Relaxed structures from a DFT study of GeSi (F-43m); ordered model

They can include metastable forms, forms that only their symmetry keeps from distorting, and reference structures, such as a clean host or a free molecule. Many lattices were held, and may come from another functional.

The perfect crystal (GeSi), relaxed in PBEsol with the lattice free:
{"group": "F-43m", "cell": {"a": 5.56}, "sites": [["Ge", "4a", 0, 0, 0], ["Si", "4d", 0.25, 0.25, 0.75]]}
